Relaxed structures: Y2LuScO6

Films of Y2LuScO6 were cut with (001) or (010) faces. Each has the bulk's composition, and bare surfaces. Indices refer to the conventional cell of the ordered crystal (P21/c). The in-plane lattice was held at the bulk's, and all atoms relaxed.

Y2LuScO6 (P21/c), relaxed in PBEsol:
{"group": "P2_1/c", "cell": {"a": 8.083, "b": 5.451, "c": 5.754, "beta": 90.94}, "sites": [["Lu", "2d", 0.5, 0, 0.5], ["O", "4e", 0.0613, 0.1914, 0.194], ["O", "4e", 0.2432, 0.6388, 0.0657], ["O", "4e", 0.411, 0.1892, 0.1926], ["Sc", "2c", 0, 0, 0.5], ["Y", "4e", 0.2359, 0.0223, 0.9382]]}

Y2LuScO6 (P21/c), relaxed in r2SCAN:
{"group": "P2_1/c", "cell": {"a": 8.119, "b": 5.482, "c": 5.784, "beta": 90.93}, "sites": [["Lu", "2d", 0.5, 0, 0.5], ["O", "4e", 0.0615, 0.1913, 0.194], ["O", "4e", 0.2432, 0.6376, 0.0653], ["O", "4e", 0.4132, 0.1874, 0.191], ["Sc", "2c", 0, 0, 0.5], ["Y", "4e", 0.2366, 0.0213, 0.9387]]}

Y2LuScO6 (P21/c), relaxed in r2SCAN+D3(BJ)-ATM:
{"group": "P2_1/c", "cell": {"a": 8.093, "b": 5.471, "c": 5.776, "beta": 90.92}, "sites": [["Lu", "2d", 0.5, 0, 0.5], ["O", "4e", 0.0613, 0.1908, 0.1937], ["O", "4e", 0.2432, 0.6376, 0.0651], ["O", "4e", 0.4135, 0.187, 0.1907], ["Sc", "2c", 0, 0, 0.5], ["Y", "4e", 0.2366, 0.0212, 0.9382]]}

The (001) surface of Y2LuScO6 (P21/c), 8.6 Å film, relaxed in HSE06:
30
Lattice="5.476 0 0 0 8.1516 0 0 0 20.9848" pbc="T T F"
O 4.701 0.29 6.827
O 4.869 4.07 6.855
O 2.09 2.067 7.253
Y 5.391 6.281 7.494
Lu 2.865 4.067 7.603
Sc 2.903 0.245 7.692
Y 0.023 2.085 7.842
O 3.302 6.29 7.851
O 1.185 4.934 8.792
O 1.126 7.74 8.766
O 3.781 0.626 9.425
O 3.76 3.497 9.373
Y 2.56 6.35 10.085
O 0.754 2.126 10.175
Sc 0 0.142 10.492
Lu 0 4.218 10.492
O 4.722 6.309 10.81
Y 2.916 2.086 10.899
O 1.716 4.938 11.612
O 1.695 7.809 11.56
O 4.35 0.696 12.219
O 4.291 3.501 12.193
O 2.174 2.146 13.134
Y 5.453 6.351 13.143
Sc 2.573 0.039 13.293
Lu 2.611 4.368 13.381
Y 0.085 2.154 13.491
O 3.386 6.369 13.731
O 0.606 4.365 14.13
O 0.775 8.145 14.158

The (001) surface of Y2LuScO6 (P21/c), 8.6 Å film, relaxed in PBEsol:
30
Lattice="5.451 0 0 0 8.0827 0 0 0 20.9848" pbc="T T F"
O 4.689 0.281 6.835
O 4.848 4.039 6.869
O 2.076 2.055 7.252
Y 5.365 6.224 7.495
Lu 2.851 4.031 7.614
Sc 2.886 0.243 7.686
Y 0.02 2.069 7.87
O 3.275 6.233 7.851
O 1.182 4.883 8.803
O 1.119 7.681 8.775
O 3.76 0.619 9.421
O 3.747 3.464 9.372
Y 2.554 6.3 10.079
O 0.75 2.111 10.183
Sc 0 0.141 10.492
Lu 0 4.182 10.492
O 4.701 6.253 10.802
Y 2.897 2.064 10.906
O 1.704 4.9 11.612
O 1.691 7.745 11.564
O 4.332 0.684 12.21
O 4.269 3.482 12.182
O 2.176 2.132 13.134
Y 5.431 6.295 13.114
Sc 2.565 0.038 13.299
Lu 2.6 4.333 13.371
Y 0.086 2.14 13.49
O 3.375 6.309 13.733
O 0.603 4.325 14.116
O 0.762 0.001 14.15

The (001) surface of Y2LuScO6 (P21/c), 8.6 Å film, relaxed in r2SCAN:
30
Lattice="5.4824 0 0 0 8.1188 0 0 0 20.9848" pbc="T T F"
O 4.708 0.287 6.813
O 4.865 4.052 6.841
O 2.092 2.066 7.244
Y 5.396 6.251 7.474
Lu 2.866 4.051 7.599
Sc 2.902 0.244 7.678
Y 0.021 2.081 7.847
O 3.296 6.26 7.839
O 1.179 4.895 8.786
O 1.123 7.714 8.764
O 3.783 0.626 9.417
O 3.762 3.501 9.371
Y 2.569 6.318 10.079
O 0.751 2.122 10.182
Sc 0 0.141 10.492
Lu 0 4.201 10.492
O 4.731 6.28 10.803
Y 2.913 2.083 10.906
O 1.72 4.9 11.614
O 1.7 7.776 11.568
O 4.359 0.688 12.221
O 4.303 3.506 12.199
O 2.186 2.142 13.146
Y 5.462 6.32 13.138
Sc 2.58 0.039 13.307
Lu 2.616 4.35 13.386
Y 0.086 2.151 13.511
O 3.391 6.336 13.741
O 0.618 4.35 14.144
O 0.774 8.114 14.172

The (001) surface of Y2LuScO6 (P21/c), 8.6 Å film, relaxed in r2SCAN+D3(BJ)-ATM:
30
Lattice="5.4711 0 0 0 8.094 0 0 0 20.9848" pbc="T T F"
O 4.7 0.286 6.814
O 4.856 4.041 6.841
O 2.084 2.06 7.243
Y 5.386 6.232 7.474
Lu 2.858 4.04 7.597
Sc 2.893 0.243 7.678
O 3.285 6.241 7.838
Y 0.018 2.075 7.854
O 1.176 4.878 8.788
O 1.12 7.693 8.766
O 3.774 0.624 9.417
O 3.753 3.492 9.37
Y 2.565 6.298 10.079
O 0.75 2.115 10.183
Sc 0 0.141 10.492
Lu 0 4.188 10.492
O 4.721 6.261 10.801
Y 2.906 2.078 10.906
O 1.718 4.884 11.615
O 1.697 7.752 11.568
O 4.352 0.683 12.219
O 4.295 3.498 12.196
O 2.186 2.135 13.147
Y 5.453 6.301 13.131
Sc 2.578 0.039 13.307
Lu 2.614 4.336 13.388
Y 0.085 2.144 13.51
O 3.387 6.316 13.742
O 0.615 4.335 14.144
O 0.772 8.09 14.171

The (010) surface of Y2LuScO6 (P21/c), 10.9 Å film, relaxed in HSE06:
40
Lattice="5.7676 -0.0045 0 -0.1385 8.1504 0 0 0 23.263" pbc="T T F"
O 3.758 0.149 6.763
O 3.533 3.858 6.785
O 5.355 6.192 6.918
Y 2.735 1.925 7.417
O 0.508 1.979 7.528
Lu 5.584 4.13 7.456
Y 3.138 6.078 7.521
Sc 5.477 8.119 7.487
O 1.563 4.792 8.64
O 1.637 7.588 8.613
O 4.574 4.816 9.203
O 4.68 7.819 9.331
O 3.31 1.986 9.5
Y 0.312 6.234 10.054
Sc 2.794 8.06 10.22
Lu 2.83 4.096 10.257
Y 5.345 1.842 10.529
O 2.457 6.157 11.039
O 1.211 0.522 11.335
O 1.119 3.263 11.339
O 4.095 0.519 11.928
O 4.002 3.261 11.924
O 5.341 6.154 12.224
Y 2.462 1.845 12.734
Lu -0.054 4.098 13.006
Sc -0.09 8.063 13.043
Y 3.196 6.232 13.209
O 0.426 1.988 13.763
O 1.796 7.822 13.932
O 1.69 4.818 14.06
O 4.447 4.79 14.623
O 4.521 7.586 14.65
O 3.391 1.977 15.735
Y 0.254 6.08 15.742
Y 5.619 1.922 15.846
Lu 2.7 4.132 15.807
Sc 2.593 8.121 15.776
O 2.471 6.195 16.345
O 0.874 0.151 16.5
O 0.649 3.86 16.478

The (010) surface of Y2LuScO6 (P21/c), 10.9 Å film, relaxed in PBEsol:
40
Lattice="5.7536 -0.0001 0 -0.1319 8.0817 0 0 0 23.263" pbc="T T F"
O 3.74 0.144 6.783
O 3.526 3.838 6.815
O 5.356 6.138 6.936
Y 2.718 1.913 7.449
Lu 5.57 4.094 7.487
Y 3.138 6.031 7.545
Sc 5.467 8.056 7.503
O 0.496 1.969 7.569
O 1.637 7.534 8.623
O 1.564 4.747 8.66
O 4.573 4.767 9.224
O 4.672 7.753 9.338
O 3.298 1.973 9.516
Y 0.325 6.182 10.065
Sc 2.791 8 10.228
Lu 2.827 4.063 10.268
Y 5.34 1.839 10.516
O 2.464 6.103 11.043
O 1.208 0.515 11.334
O 1.127 3.238 11.343
O 4.085 0.515 11.929
O 4.004 3.238 11.92
O 5.341 6.103 12.22
Y 2.463 1.839 12.747
Lu -0.05 4.063 12.995
Sc -0.085 8 13.035
Y 3.202 6.182 13.198
O 0.421 1.974 13.747
O 1.795 7.753 13.925
O 1.696 4.767 14.039
O 4.44 4.747 14.603
O 4.514 7.534 14.64
O 3.373 1.969 15.694
Y 0.262 6.031 15.718
Y 5.595 1.913 15.814
Lu 2.693 4.094 15.776
Sc 2.591 8.056 15.76
O 2.479 6.138 16.327
O 0.649 3.838 16.448
O 0.864 0.144 16.48

The (010) surface of Y2LuScO6 (P21/c), 10.9 Å film, relaxed in r2SCAN:
40
Lattice="5.7841 0 0 -0.1325 8.1177 0 0 0 23.263" pbc="T T F"
O 3.765 0.155 6.757
O 3.553 3.849 6.788
O 5.379 6.164 6.931
Y 2.727 1.924 7.434
Lu 5.598 4.111 7.477
Y 3.142 6.066 7.513
Sc 5.494 8.088 7.5
O 0.483 1.98 7.619
O 1.588 4.767 8.634
O 1.645 7.573 8.607
O 4.623 4.745 9.237
O 4.686 7.77 9.33
O 3.31 1.982 9.509
Y 0.329 6.199 10.065
Sc 2.803 8.047 10.23
Lu 2.843 4.08 10.262
Y 5.381 1.864 10.486
O 2.481 6.132 11.034
O 1.211 0.528 11.332
O 1.126 3.272 11.332
O 4.103 0.528 11.931
O 4.018 3.272 11.931
O 5.373 6.132 12.229
Y 2.489 1.864 12.777
Lu -0.049 4.08 13.001
Sc -0.089 8.047 13.033
Y 3.221 6.199 13.198
O 0.418 1.982 13.754
O 1.794 7.77 13.934
O 1.731 4.745 14.026
O 4.48 4.767 14.629
O 4.537 7.573 14.656
O 3.375 1.98 15.644
Y 5.619 1.923 15.829
Lu 2.706 4.111 15.786
Y 0.25 6.066 15.75
Sc 2.602 8.088 15.763
O 2.487 6.164 16.333
O 0.873 0.156 16.506
O 0.661 3.849 16.475

The (010) surface of Y2LuScO6 (P21/c), 10.9 Å film, relaxed in r2SCAN+D3(BJ)-ATM:
40
Lattice="5.776 0.001 0 -0.1309 8.093 0 0 0 23.263" pbc="T T F"
O 3.758 0.157 6.761
O 3.547 3.838 6.795
O 5.375 6.146 6.935
Y 2.72 1.917 7.447
Lu 5.591 4.098 7.485
Y 3.136 6.053 7.52
Sc 5.489 8.063 7.511
O 0.476 1.974 7.659
O 1.59 4.754 8.637
O 1.642 7.555 8.61
O 4.627 4.719 9.249
O 4.676 7.739 9.333
O 3.305 1.975 9.516
Y 0.332 6.178 10.071
Sc 2.8 8.027 10.238
Lu 2.841 4.067 10.266
Y 5.381 1.865 10.474
O 2.48 6.114 11.035
O 1.208 0.528 11.332
O 1.124 3.266 11.33
O 4.096 0.528 11.931
O 4.012 3.267 11.933
O 5.368 6.115 12.228
Y 2.493 1.864 12.789
Lu -0.047 4.067 12.997
Sc -0.088 8.027 13.025
Y 3.22 6.179 13.192
O 0.416 1.974 13.747
O 1.788 7.739 13.93
O 1.738 4.718 14.014
O 4.478 4.754 14.626
O 4.53 7.556 14.653
O 3.364 1.975 15.604
Y 0.248 6.052 15.743
Y 5.608 1.918 15.816
Lu 2.703 4.098 15.778
Sc 2.601 8.062 15.752
O 2.487 6.146 16.328
O 0.87 0.157 16.502
O 0.659 3.837 16.468
